Computed properties of LiLaZrTiO6 (P2/m)

This crystal was built from NaLaHf2O6 (Cmmm; itself made from SrHfO3 by substitution) by replacing Hf by Ti, then replacing 50% of the Ti by Zr in an ordered pattern, then replacing Na by Li.

How was it computed?
We optimised the atoms and lattice with plane-wave PBE in VASP, keeping the symmetry. We then ran the hybrid HSE06 (our DFT code) on the result. For comparison we relaxed it with PBE+U (our DFT code; an effective U of 4 eV on Ti d (orthogonalised atomic orbitals)).

Computing times, on virtual CPUs of a shared Intel Xeon (Granite Rapids) server
Method | k-points | One run
PBE (VASP) | 4×4×6 | not given
PBE+U (our DFT code) | 4×4×6 | 50 s on 1 CPU
r2SCAN (our DFT code) | 4×4×6 | 58 s on 1 CPU
HSE06 (our DFT code) | 3×2×3 | 76 s on 1 CPU
One run is the wall time to compute the 10-atom cell from scratch, at fixed geometry with those k-points, plus any analysis of its bands, orbitals and charges, which differs between methods.

A machine-learned potential finds that this structure, once disturbed, distorts and gains at least 78 meV per atom. The HSE06 k-mesh misses a band edge, which was reached by a step of 0.23 eV along the PBE bands.

Where are the atoms?
data_LiLaZrTiO6
_symmetry_space_group_name_H-M 'P2/m'
_symmetry_Int_Tables_number 10
_cell_length_a 5.456
_cell_length_b 4.08
_cell_length_c 5.689
_cell_angle_alpha 90
_cell_angle_beta 90.87
_cell_angle_gamma 90
loop_
_atom_site_label
_atom_site_fract_x
_atom_site_fract_y
_atom_site_fract_z
O1 0.812 0.5 0.1754
O2 0.3094 0.5 0.2876
O3 0 0 0.5
O4 0.5 0 0
Li1 0.5 0 0.5
La1 0 0 0
Zr1 0 0.5 0.5
Ti1 0.5 0.5 0

What does the calculation predict?
Band gap (eV): PBE gives 1.93, HSE06 gives 3.37, PBE+U gives 2.31
Formation energy (eV/atom): PBE gives −3.067
Volume per atom (Å³): PBE gives 12.66, PBE+U gives 12.71
Harmonic-mean electron mass (m_e): PBE gives 0.753

In PBE the gap is indirect; the valence edge is mainly O p; the conduction edge is mainly Ti d.

What is known of its stability?
At 0 K, PBE in our DFT code finds it unstable, with imaginary vibration at the zone centre (down to 260i cm⁻¹).